NbVMoSi6 (P2)

NbVMoSi6 was derived from TaVMoSi6 (P2; itself made from TaSi2 by substitution) by replacing Ta by Nb.

VASP relaxed the cell in PBE, with PBE PAW potentials (Si, V_sv, Nb_sv, Mo_sv), a 500 eV cutoff, Gaussian smearing of 0.1 eV. A copy was also relaxed with the machine-learned potential PET-MAD-S 1.6.

Computing times, on virtual CPUs of a shared server
Method | k-points | One run
PBE (VASP) | 8×5×7 | 4.7 min on 1 CPU
PET-MAD-S 1.6 | n/a | under 1 s on 1 CPU
One run is the wall time to compute the 9-atom cell from scratch, at fixed geometry with those k-points, plus any analysis of its bands, orbitals and charges, which differs between methods.

The density of states is a broadened average over interpolated bands, and can be 20% or more from the value at the Fermi level itself.

The crystal is monoclinic (P2). Its primitive cell in POSCAR format:
NbVMoSi6
1.0
4.6718 0 -0.0009
0 6.4884 0
-2.3064 0 4.075
Si V Mo Nb
6 1 1 1
Direct
0.8435 0.998 0.6822
0.6741 0.6722 0.8422
0.1639 0.3296 0.8408
0.1565 0.998 0.3178
0.3259 0.6722 0.1578
0.8361 0.3296 0.1592
0.5 0.0003 0
0 0.667 0.5
0.5 0.333 0.5

At 0 K, PET-MAD-S 1.6 finds no imaginary vibration in a supercell of 72 atoms.

Method | Formation energy (eV/atom) | Volume per atom (Å³) | Bulk modulus (GPa) | Density of states at E_F (states/eV per atom)
PBE | −0.488 | 13.72 | n/a | 0.41
PET-MAD-S 1.6 | −0.455 | 13.37 | 177 | n/a

It has no band gap in PBE, and the states at the Fermi level are mainly V d, Mo d and Nb d.